Computed properties of HfZr3O8 (P422)

HfZr3O8 was built from ZrO2 (P4/nbm) by replacing 25% of the Zr by Hf in an ordered pattern.

The geometry is from HSE06 (our DFT code, 420 eV cutoff) under symmetry constraints. Single-point runs followed with TM (VASP). Values from r2SCAN (our DFT code) and the machine-learned potential MACE-MPA-0 follow a separate relaxation.

Computing times, on virtual CPUs of a shared AMD EPYC server
Method | k-points | One run
HSE06 (our DFT code) | 5×5×5 | 98 s on 2 CPUs
r2SCAN (our DFT code) | 5×5×5 | 38 s on 1 CPU
TM (VASP) | 5×5×5 | not given
B3PW91 (VASP) | 3×3×3 | not given
HSE06+BSE (VASP) | 4×4×4 | not given
MACE-MPA-0 | n/a | under 1 s on 1 CPU
One run is the wall time to compute the 12-atom cell from scratch, at fixed geometry with those k-points, plus any analysis of its bands, orbitals and charges, which differs between methods. The time of a method with +BSE in its name includes its semilocal bands and screening, but not the run whose gap it borrows.

A machine-learned potential finds that this structure, once disturbed, distorts and gains at least 13 meV per atom. TM is Tao and Mo's meta-GGA, which comes from an expansion of the density matrix. TM typically makes a semiconductor's gap 1.0 eV too narrow.

Band gap (eV): HSE06 gives 5.54, r2SCAN gives 4.37, TM gives 3.89
Formation energy (eV/atom): HSE06 gives −3.564, r2SCAN gives −3.719, MACE-MPA-0 gives −3.523
Volume per atom (Å³): HSE06 gives 11.01, r2SCAN gives 11.12, MACE-MPA-0 gives 11.48
Harmonic-mean electron mass (m_e): r2SCAN gives 0.975, TM gives 0.927
Harmonic-mean hole mass (m_e): TM gives 1.32

In HSE06 the gap is indirect. Excitons were added by the Bethe-Salpeter equation (HSE06+BSE, in VASP), on PBEsol bands moved rigidly to the gap of HSE06. The equation's k-mesh and limited bands can put its refractive index 5% off, or 10% near the absorption edge. HSE06's gap is often 1 to 3 eV too narrow in a wide-gap crystal, and about 1 eV in a thin film, which puts the excitons too low by as much, and an index up to 15% too high. In HSE06+BSE, the mean refractive index at 589 nm is 2.35.

At 0 K, PBEsol in our DFT code finds it unstable, with imaginary vibration at the zone centre (down to 119i cm⁻¹).

The crystal is tetragonal (P422). Its primitive cell in extended XYZ format, in Å:
12
Lattice="5.1051 0 0 0 5.1051 0 0 0 5.0716" pbc="T T T"
O 3.985 3.677 1.239
O 3.677 3.985 3.832
O 1.428 3.985 1.239
O 1.12 3.677 3.832
O 1.12 1.428 1.239
O 1.428 1.12 3.832
O 3.677 1.12 1.239
O 3.985 1.428 3.832
Hf 0 0 0
Zr 2.553 2.553 0
Zr 2.553 0 2.536
Zr 0 2.553 2.536

Hf has 8 O at 2.20 Å; Zr has 8 O at 2.05 to 2.40 Å.